Crystal record: AuCu2S2 (I4/mmm)

This crystal was built from AuAg2S2 (I4/mmm) by replacing Ag by Cu.

Method
r2SCAN+D3(BJ): meta-GGA DFT (VASP), gave the structure
rev-vdW-DF2: plane-wave DFT (VASP), relaxed for itself

Computing times, on virtual CPUs of a shared Intel Xeon server
Method | k-points | One run
r2SCAN+D3(BJ) (VASP) | 10×10×10 | not given
r2SCAN+D3(BJ) (GPAW) | 10×10×10 | 8.6 min on 8 CPUs
rev-vdW-DF2 (VASP) | 10×10×10 | not given
r2SCAN+rVV10 (VASP) | 10×10×10 | not given
One run is the wall time to compute the 5-atom cell from scratch, at fixed geometry with those k-points, plus any analysis of its bands, orbitals and charges, which differs between methods.

A machine-learned potential finds that this structure, once disturbed, distorts and gains at least 9 meV per atom. The formation energy's elemental references include the S8 molecule. The density of states is a broadened average over interpolated bands, and can be 20% or more from the value at the Fermi level itself.

Structure
data_AuCu2S2
_symmetry_space_group_name_H-M 'I4/mmm'
_symmetry_Int_Tables_number 139
_cell_length_a 3.322
_cell_length_b 3.322
_cell_length_c 15.099
_cell_angle_alpha 90
_cell_angle_beta 90
_cell_angle_gamma 90
loop_
_atom_site_label
_atom_site_fract_x
_atom_site_fract_y
_atom_site_fract_z
S1 0 0 0.1542
Cu1 0 0 0.339
Au1 0 0 0

Properties
Property | r2SCAN+D3(BJ) | rev-vdW-DF2
Formation energy (eV/atom) | −0.165 | −0.135
Volume per atom (Å³) | 16.66 | 17.06
Density of states at E_F (states/eV per atom) | 0.19 | 0.20

It has no band gap in r2SCAN+D3(BJ), and the states at the Fermi level are mainly Cu d and S p. Local-orbital vdW-DF in the program SIESTA disagrees on the volume per atom, giving 18.90 Å³.